Crystal record: HgBe3S3Se (Pmm2)

HgBe3S3Se was built from CdZn3S3Se (Pmm2; itself made from ZnS by substitution) by replacing Zn by Be, then replacing Cd by Hg.

The geometry is from r2SCAN (VASP, 450 eV cutoff) under symmetry constraints. Values from the hybrid HSE06 (VASP) and PBEsol (VASP) follow a separate relaxation.

Computing times, on virtual CPUs of a shared AMD EPYC server
Method | k-points | One run
r2SCAN (VASP) | 7×7×3 | not given
PBEsol (VASP) | 7×7×3 | not given
TASK (GPAW) | 7×7×3 | 2.5 min on 2 CPUs
mBEEF (VASP) | 7×7×3 | not given
B3PW91 (VASP) | 4×4×2 | not given
HSE06 (VASP) | 4×4×2 | not given
One run is the wall time to compute the 8-atom cell from scratch, at fixed geometry with those k-points, plus any analysis of its bands, orbitals and charges, which differs between methods. Semilocal runs correct the energies, forces and stresses of HSE06 (VASP) for a coarse k-mesh, and a single run's time leaves them out.

Spin-orbit coupling is left out of the properties listed below, though the crystal holds Hg. The formation energy's elemental references include the S8 molecule. The HSE06 k-mesh is coarse, which can put its gap about 0.05 eV off.

Property | r2SCAN | HSE06 | PBEsol
Band gap (eV) | 2.20 | 2.88 | 1.82
Formation energy (eV/atom) | −0.840 | −0.815 | −0.739
Volume per atom (Å³) | 17.63 | 17.45 | 17.26
Bulk modulus (GPa) | 82 | n/a | 82
Harmonic-mean electron mass (m_e) | 0.342 | n/a | 0.291
Harmonic-mean hole mass (m_e) | 0.50 | n/a | 0.44

In r2SCAN the gap is direct; the valence edge is mainly S p and Se p; the conduction edge is mainly S p, Hg s and S s.

At 0 K, PBEsol finds no imaginary vibration at the zone centre.

data_HgBe3S3Se
_symmetry_space_group_name_H-M 'Pmm2'
_symmetry_Int_Tables_number 25
_cell_length_a 3.619
_cell_length_b 3.62
_cell_length_c 10.765
_cell_angle_alpha 90
_cell_angle_beta 90
_cell_angle_gamma 90
loop_
_atom_site_label
_atom_site_fract_x
_atom_site_fract_y
_atom_site_fract_z
S1 0.5 0 0.3823
S2 0 0.5 0.1685
S3 0.5 0 0.8374
Be1 0.5 0.5 0.7334
Be2 0 0 0.4906
Be3 0.5 0.5 0.2729
Se1 0 0.5 0.6117
Hg1 0 0 0.0031

Hg has 4 S at 2.54 Å.